Relaxed structures: NbWSSe3

In NbWSSe3, one S atom in 4 was replaced by P, Cl or Te. All runs used one cell of 24 atoms, in which the atoms and the lattice relaxed.

NbWSSe3 (Pmn21), relaxed in rVV10:
{"group": "Pmn2_1", "cell": {"a": 3.405, "b": 5.888, "c": 12.869}, "sites": [["Nb", "2a", 0, 0.5745, 0.2531], ["S", "2a", 0, 0.583, 0.873], ["Se", "2a", 0, 0.5813, 0.6155], ["Se", "2a", 0, 0.9237, 0.1241], ["Se", "2a", 0, 0.9254, 0.3818], ["W", "2a", 0, 0.9001, 0.7525]]}

NbWSSe3 (Pmn21), relaxed in HSE06+D3(BJ):
{"group": "Pmn2_1", "cell": {"a": 3.291, "b": 5.692, "c": 12.238}, "sites": [["Nb", "2a", 0, 0.427, 0.753], ["S", "2a", 0, 0.4166, 0.3786], ["Se", "2a", 0, 0.0759, 0.8853], ["Se", "2a", 0, 0.0774, 0.6199], ["Se", "2a", 0, 0.4187, 0.111], ["W", "2a", 0, 0.1007, 0.2523]]}

P substituting for S in NbWSSe3 (Pmn21), 1 in 4, relaxed in r2SCAN+D3(BJ):
24
Lattice="-3.3634 5.8111 -0.0175 -3.3634 -5.8111 0.0175 3.3634 -0.0376 12.7169" pbc="T T T"
Se -3.365 -3.396 1.488
Se -3.361 2.415 1.47
Se -5.045 -0.459 1.586
Se -1.682 -0.456 1.586
Nb -1.682 -2.483 3.219
W -3.364 0.568 3.202
W 0.001 0.568 3.202
Nb -1.682 3.327 3.205
S -3.362 -3.398 4.742
S -3.365 2.413 4.724
Se -5.045 -0.437 4.833
Se -1.682 -0.437 4.832
Se -1.682 -2.453 7.822
Se -1.682 3.367 7.815
Se -3.37 0.414 7.962
Se 0.007 0.414 7.962
Nb -0.007 -3.333 9.604
W -1.682 -0.642 9.579
W 1.682 -0.631 9.572
Nb 0.007 2.478 9.586
P -1.682 -2.459 11.125
S -1.682 3.367 11.106
Se -3.366 0.4 11.191
Se 0.003 0.4 11.191

P substituting for S in NbWSSe3 (Pmn21), 1 in 4, relaxed in rVV10:
24
Lattice="-3.4128 5.8943 -0.0183 -3.4128 -5.8943 0.0183 3.4128 -0.0394 12.8433" pbc="T T T"
Se -3.415 -3.437 1.488
Se -3.41 2.457 1.47
Se -5.119 -0.464 1.589
Se -1.706 -0.461 1.589
W -3.413 0.58 3.237
W 0 0.58 3.237
Nb -1.706 3.379 3.241
Nb -1.706 -2.513 3.255
S -3.411 -3.44 4.798
S -3.414 2.455 4.78
Se -5.119 -0.439 4.902
Se -1.706 -0.441 4.902
Se -1.706 -2.496 7.885
Se -1.706 3.406 7.873
Se -3.42 0.417 8.024
Se 0.007 0.417 8.024
Nb -0.005 -3.387 9.701
W -1.706 -0.654 9.676
W 1.706 -0.647 9.667
Nb 0.005 2.507 9.682
P -1.706 -2.504 11.239
S -1.706 3.408 11.222
Se -3.416 0.403 11.32
Se 0.004 0.403 11.32

P substituting for S in NbWSSe3 (Pmn21), 1 in 4, relaxed in HSE06+D3(BJ):
24
Lattice="-3.299 5.6995 -0.0184 -3.299 -5.6995 0.0184 3.299 -0.0401 12.2271" pbc="T T T"
Se -3.295 2.374 1.342
Se -3.303 -3.326 1.36
Se -4.949 -0.461 1.46
Se -1.65 -0.456 1.46
Nb -1.65 -2.443 3.095
W -3.301 0.563 3.075
W 0.002 0.563 3.075
Nb -1.65 3.251 3.083
S -3.297 -3.333 4.633
S -3.301 2.367 4.615
Se -4.949 -0.437 4.704
Se -1.65 -0.438 4.703
Se -1.65 -2.413 7.456
Se -1.65 3.295 7.452
Se -3.303 0.412 7.59
Se 0.004 0.412 7.59
Nb -0.01 -3.269 9.238
W -1.65 -0.632 9.207
W 1.649 -0.615 9.201
Nb 0.01 2.431 9.22
S -1.65 3.299 10.743
P -1.65 -2.416 10.783
Se -3.3 0.394 10.821
Se 0.001 0.394 10.821

Cl substituting for S in NbWSSe3 (Pmn21), 1 in 4, relaxed in r2SCAN+D3(BJ):
24
Lattice="-3.3436 5.7968 0.0091 -3.3436 -5.7968 -0.0091 3.3436 0.0197 12.7657" pbc="T T T"
Se -3.342 -3.384 1.496
Se -3.346 2.413 1.505
Se -5.015 -0.447 1.608
Se -1.672 -0.45 1.605
Nb -1.672 -2.473 3.233
W -3.341 0.564 3.233
W -0.002 0.564 3.233
Nb -1.672 3.322 3.241
S -3.343 -3.396 4.758
S -3.344 2.401 4.767
Se -5.015 -0.445 4.863
Se -1.672 -0.446 4.866
Se -1.672 -2.391 7.924
Se -3.338 0.474 7.938
Se -0.005 0.474 7.938
Se -1.672 3.395 7.865
Nb 0.045 -3.353 9.584
W -1.672 -0.47 9.579
W 1.672 -0.523 9.579
Nb -0.045 2.444 9.593
S -1.672 3.423 11.127
Cl -1.672 -2.374 11.171
Se -3.35 0.455 11.241
Se 0.006 0.455 11.241

Cl substituting for S in NbWSSe3 (Pmn21), 1 in 4, relaxed in rVV10:
24
Lattice="-3.3938 5.8813 0.011 -3.3938 -5.8813 -0.011 3.3938 0.024 12.8874" pbc="T T T"
Se -3.392 -3.428 1.49
Se -3.396 2.454 1.501
Se -5.091 -0.454 1.606
Se -1.697 -0.457 1.602
Nb -1.697 -2.507 3.263
W -3.391 0.575 3.264
W -0.003 0.575 3.264
Nb -1.697 3.372 3.272
S -3.394 -3.442 4.807
S -3.394 2.44 4.818
Se -5.091 -0.453 4.925
Se -1.697 -0.454 4.929
Se -1.697 3.445 7.928
Se -1.697 -2.425 7.986
Se -3.389 0.487 7.999
Se -0.005 0.487 7.999
Nb 0.046 -3.4 9.68
W -1.697 -0.473 9.674
W 1.697 -0.528 9.674
Nb -0.046 2.482 9.691
S -1.697 3.473 11.244
Cl -1.697 -2.41 11.29
Se -3.4 0.465 11.371
Se 0.006 0.465 11.371

Cl substituting for S in NbWSSe3 (Pmn21), 1 in 4, relaxed in HSE06+D3(BJ):
24
Lattice="-3.2795 5.686 0.0063 -3.2795 -5.686 -0.0063 3.2795 0.0139 12.2862" pbc="T T T"
Se -3.276 -3.315 1.375
Se -3.283 2.37 1.381
Se -4.919 -0.445 1.49
Se -1.64 -0.449 1.486
Nb -1.64 -2.434 3.116
W -3.276 0.563 3.114
W -0.003 0.563 3.114
Nb -1.64 3.25 3.119
S -3.28 -3.328 4.658
Se -4.919 -0.446 4.738
Se -1.64 -0.446 4.744
S -3.279 2.358 4.664
Se -1.64 3.323 7.503
Se -1.64 -2.354 7.558
Se -3.277 0.465 7.573
Se -0.002 0.465 7.573
Nb 0.046 -3.294 9.224
W -1.64 -0.464 9.217
W 1.64 -0.517 9.221
Nb -0.046 2.392 9.23
Cl -1.64 -2.333 10.795
S -1.64 3.351 10.778
Se -3.287 0.445 10.882
Se 0.007 0.445 10.882

Te substituting for S in NbWSSe3 (Pmn21), 1 in 4, relaxed in r2SCAN+D3(BJ):
24
Lattice="-3.3723 5.84 -0.0095 -3.3723 -5.84 0.0095 3.3723 -0.0203 12.9244" pbc="T T T"
Se -3.367 -3.446 1.594
Se -3.378 2.394 1.585
Se -5.058 -0.476 1.694
Se -1.686 -0.484 1.684
Nb -1.686 -2.515 3.319
W -3.367 0.537 3.308
W -0.005 0.537 3.308
Nb -1.686 3.32 3.302
S -3.373 -3.445 4.83
S -3.372 2.395 4.821
Se -5.058 -0.468 4.928
Se -1.686 -0.469 4.939
Se -1.686 3.418 7.862
Se -1.686 -2.419 8.032
Se -3.397 0.453 8.012
Se 0.025 0.453 8.012
W 1.686 -0.608 9.639
W -1.686 -0.468 9.639
Nb -0.097 2.479 9.642
Nb 0.097 -3.361 9.651
S -1.686 3.431 11.213
Se -3.399 0.455 11.27
Se 0.026 0.455 11.27
Te -1.686 -2.409 11.537

Te substituting for S in NbWSSe3 (Pmn21), 1 in 4, relaxed in rVV10:
24
Lattice="-3.4215 5.9243 -0.016 -3.4215 -5.9243 0.016 3.4215 -0.0349 13.0502" pbc="T T T"
Se -3.414 -3.496 1.597
Se -3.429 2.428 1.581
Se -5.132 -0.486 1.698
Se -1.711 -0.497 1.683
W -3.414 0.545 3.342
W -0.008 0.545 3.342
Nb -1.711 3.366 3.332
Nb -1.711 -2.551 3.356
S -3.422 -3.491 4.89
S -3.421 2.433 4.874
Se -5.132 -0.476 4.994
Se -1.711 -0.478 5.008
Se -1.711 3.45 7.922
Se -1.711 -2.475 8.087
Se -3.444 0.448 8.075
Se 0.022 0.448 8.075
Nb 0.089 -3.42 9.75
W 1.711 -0.629 9.736
W -1.711 -0.502 9.733
Nb -0.089 2.504 9.734
S -1.711 3.468 11.321
Se -3.444 0.453 11.397
Se 0.023 0.453 11.397
Te -1.711 -2.46 11.678

Te substituting for S in NbWSSe3 (Pmn21), 1 in 4, relaxed in HSE06+D3(BJ):
24
Lattice="-3.3071 5.7265 -0.0124 -3.3071 -5.7265 0.0124 3.3071 -0.0273 12.4141" pbc="T T T"
Se -3.316 2.351 1.441
Se -3.299 -3.375 1.453
Se -1.654 -0.483 1.544
Se -4.961 -0.471 1.56
Nb -1.654 -2.474 3.183
W -3.299 0.539 3.17
W -0.008 0.539 3.17
Nb -1.654 3.242 3.162
S -3.307 -3.373 4.714
S -3.308 2.353 4.701
Se -4.961 -0.467 4.783
Se -1.654 -0.469 4.799
Se -1.654 3.338 7.488
Se -1.654 -2.384 7.649
Se -3.335 0.442 7.638
Se 0.028 0.442 7.638
Nb 0.097 -3.3 9.279
W 1.654 -0.608 9.271
W -1.654 -0.465 9.262
Nb -0.097 2.426 9.267
Se -3.333 0.444 10.899
Se 0.026 0.444 10.899
S -1.654 3.35 10.854
Te -1.654 -2.368 11.145
